Relaxed structures: In5As2Sb3

The amount of Mg in In5As2Sb3 was varied, by putting it in place of one In atom (site 2 of 5) in cells of 30 and 10 atoms. In each cell the atoms and the lattice relaxed.

In5As2Sb3 (R3m), relaxed in PBEsol (VASP):
{"group": "R3m", "cell": {"a": 4.492, "c": 55.048}, "sites": [["As", "3a", 0, 0, 0.0495], ["As", "3a", 0, 0, 0.2509], ["In", "3a", 0, 0, 0.0015], ["In", "3a", 0, 0, 0.203], ["In", "3a", 0, 0, 0.397], ["In", "3a", 0, 0, 0.5985], ["In", "3a", 0, 0, 0.8002], ["Sb", "3a", 0, 0, 0.4484], ["Sb", "3a", 0, 0, 0.6498], ["Sb", "3a", 0, 0, 0.8512]]}

In5As2Sb3 (R3m), relaxed in PBE+D3(BJ) (CP2K):
{"group": "R3m", "cell": {"a": 4.523, "c": 55.447}, "sites": [["As", "3a", 0, 0, 0.0495], ["As", "3a", 0, 0, 0.251], ["In", "3a", 0, 0, 0.0016], ["In", "3a", 0, 0, 0.203], ["In", "3a", 0, 0, 0.397], ["In", "3a", 0, 0, 0.5985], ["In", "3a", 0, 0, 0.8002], ["Sb", "3a", 0, 0, 0.4483], ["Sb", "3a", 0, 0, 0.6498], ["Sb", "3a", 0, 0, 0.8512]]}

Mg substituting for In (site 2 of 5) in In5As2Sb3 (R3m), 6.67% Mg, relaxed in PBEsol (VASP):
30
Lattice="-6.707 3.8735 0.0001 6.706 3.8717 -0.0001 -2.2351 -1.2904 -18.3956" pbc="T T T"
In -4.499 2.598 -18.235
In 0.026 2.597 -18.235
In -2.237 6.423 -18.235
As -4.47 2.582 -15.624
As -0.001 2.581 -15.624
As 4.471 2.583 -15.624
Mg -2.236 1.291 -14.993
In 2.235 1.29 -14.946
In -0.001 5.164 -14.946
Sb -2.236 1.291 -12.155
Sb 2.235 1.291 -12.079
Sb -0.001 5.163 -12.079
In -0.032 0.017 -11.041
In -2.237 3.837 -11.041
In 2.266 3.89 -11.041
Sb -6.703 3.87 -8.229
Sb -2.237 3.878 -8.229
Sb 2.234 3.872 -8.229
In -4.468 2.581 -7.173
In -0.003 2.58 -7.181
In 4.471 2.585 -7.173
As -4.47 2.583 -4.539
As 0 2.582 -4.55
As 4.472 2.582 -4.539
In -2.232 1.293 -3.741
In 2.233 1.292 -3.742
In 0 5.161 -3.742
Sb -2.216 1.303 -0.922
Sb 2.215 1.302 -0.923
Sb -0.001 5.14 -0.923

Mg substituting for In (site 2 of 5) in In5As2Sb3 (R3m), 6.67% Mg, relaxed in r2SCAN (VASP):
30
Lattice="-6.7335 3.8889 0 6.7324 3.8869 -0.0001 -2.244 -1.2956 -18.4959" pbc="T T T"
In -4.511 2.605 -18.334
In 0.021 2.604 -18.335
In -2.245 6.455 -18.334
As -4.481 2.589 -15.717
As -0.008 2.588 -15.717
As 4.489 2.6 -15.717
Mg -2.244 1.296 -15.054
In 2.244 1.296 -15.029
In -0.001 5.184 -15.029
Sb -2.243 1.297 -12.21
Sb 2.244 1.297 -12.145
Sb 0 5.183 -12.145
In -0.029 0.016 -11.097
In -2.246 3.856 -11.097
In 2.274 3.905 -11.097
Sb -6.73 3.886 -8.271
Sb -2.246 3.893 -8.271
Sb 2.242 3.887 -8.271
In -4.486 2.591 -7.212
In -0.003 2.59 -7.219
In 4.488 2.594 -7.212
As -4.489 2.592 -4.57
As -0.001 2.592 -4.579
As 4.488 2.592 -4.57
In -2.243 1.297 -3.761
In 2.241 1.296 -3.763
In -0.002 5.181 -3.763
Sb -2.229 1.305 -0.93
Sb 2.229 1.304 -0.931
Sb -0.001 5.166 -0.931

Mg substituting for In (site 2 of 5) in In5As2Sb3 (R3m), 20% Mg, relaxed in PBEsol (VASP):
10
Lattice="2.2263 3.856 0 -2.2263 3.856 0 0 -2.5707 18.3996" pbc="T T T"
In 0 0 0.28
As 0 0 2.842
Mg 0 2.571 3.306
Sb 0 2.571 6.215
In 0 5.141 7.337
Sb 0 5.141 10.153
In 0 0 11.228
As 0 0 13.862
In 0 2.571 14.679
Sb 0 2.571 17.497

Mg substituting for In (site 2 of 5) in In5As2Sb3 (R3m), 20% Mg, relaxed in r2SCAN (VASP):
10
Lattice="2.2342 3.8698 0 -2.2342 3.8698 0 0 -2.5798 18.5322" pbc="T T T"
In 0 0 0.271
As 0 0 2.832
Mg 0 2.58 3.356
Sb 0 2.58 6.278
In 0 5.16 7.401
Sb 0 5.16 10.234
In 0 0 11.311
As 0 0 13.954
In 0 2.58 14.78
Sb 0 2.58 17.611

Mg substituting for In (site 2 of 5) in In5As2Sb3 (R3m), 20% Mg, relaxed in PBE+D3(BJ) (CP2K):
10
Lattice="2.2421 3.8834 0 -2.2421 3.8834 0 0 -2.5889 18.421" pbc="T T T"
In 0 0 0.315
As 0 0 2.906
Mg 0 2.589 3.193
Sb 0 2.589 6.165
In 0 5.178 7.317
Sb 0 5.178 10.162
In 0 0 11.253
As 0 0 13.908
In 0 2.589 14.724
Sb 0 2.589 17.557
